Relaxed structures: EuCa6

In EuCa6, a fraction x of the Eu atoms was replaced by Sr. Every composition used one cell of 14 atoms with 2 of these sites, and the atoms and the lattice relaxed.

SrEuCa12 (R-3), spin-polarized, relaxed in r2SCAN:
{"group": "R-3", "cell": {"a": 16.662, "c": 7.684}, "sites": [["Ca", "18f", 0.049, 0.8111, 0.6698], ["Ca", "18f", 0.0491, 0.8069, 0.1723], ["Eu", "3b", 0, 0, 0.5], ["Sr", "3a", 0, 0, 0]]}
